Tetragonal Hf3Se2 from first principles

This crystal was derived from Hf3Te2 (I4/mmm) by replacing Te by Se.

Method
We optimised the atoms and lattice with plane-wave r2SCAN+D3(BJ) in our DFT code, keeping the symmetry. We then ran RPA@r2SCAN (VASP) on the result. For comparison we relaxed it with the hybrid HSE06+D3(BJ) (our DFT code) and rVV10 (our DFT code).

Computing times, on virtual CPUs of a shared Intel Xeon server
Method | k-points | One run
r2SCAN+D3(BJ) (our DFT code) | 11×11×11 | 1.9 min on 1 CPU
r2SCAN+D3(BJ) (VASP) | 11×11×11 | not given
rVV10 (our DFT code) | 11×11×11 | 67 s on 1 CPU
r2SCAN (VASP) | 11×11×11 | not given
HSE06+D3(BJ) (our DFT code) | 9×9×9 | 43 s on 12 CPUs
RPA@r2SCAN (VASP) | n/a | not given
One run is the wall time to compute the 5-atom cell from scratch, at fixed geometry with those k-points, plus any analysis of its bands, orbitals and charges, which differs between methods. The RPA's time for a cell covers about twenty starts of its program, on the primitive cell and several k-meshes, which count as one run.

The RPA's numerical error is about 5 meV per atom in a crystal with a clear gap and 15 in one without, or at times three times that, so it doesn't resolve smaller differences. HSE06+D3(BJ) (our DFT code): In tests on layered crystals, this functional made a layer's own lattice about 1% too small, and put the layers about 3% too close. HSE06+D3(BJ) tends to make a metal's bands too wide and its moments too large, so a GGA is often nearer to measurement. The density of states is a broadened average over interpolated bands, and can be 20% or more from the value at the Fermi level itself.

Structure
{"space_group": "I4/mmm (No. 139)", "abc_angstrom": [3.536, 3.536, 16.812], "angles": [90, 90, 90], "sites": [["Se", "4e", 0, 0, 0.1696], ["Hf", "2a", 0, 0, 0], ["Hf", "4e", 0, 0, 0.3924]]}

Properties
Property | r2SCAN+D3(BJ) | HSE06+D3(BJ) | rVV10 | RPA@r2SCAN
Formation energy (eV/atom) | −1.092 | −1.145 | −0.868 | −1.010
Volume per atom (Å³) | 21.02 | 19.73 | 22.01 | n/a
Bulk modulus (GPa) | n/a | 101 | 63 | n/a
Density of states at E_F (states/eV per atom) | 0.29 | 0.26 | 0.33 | n/a
Shear modulus (GPa) | n/a | 76 | 44 | n/a
Highest phonon at Γ (cm⁻¹) | 199 | 216 | 184 | n/a

It has no band gap in r2SCAN+D3(BJ), and the states at the Fermi level are mainly Hf d. It has none in HSE06+D3(BJ) either. VdW-DF2 in the program VASP disagrees on the volume per atom, giving 23.89 Å³.

Stability
At 0 K, r2SCAN+D3(BJ) finds no imaginary vibration at the zone centre.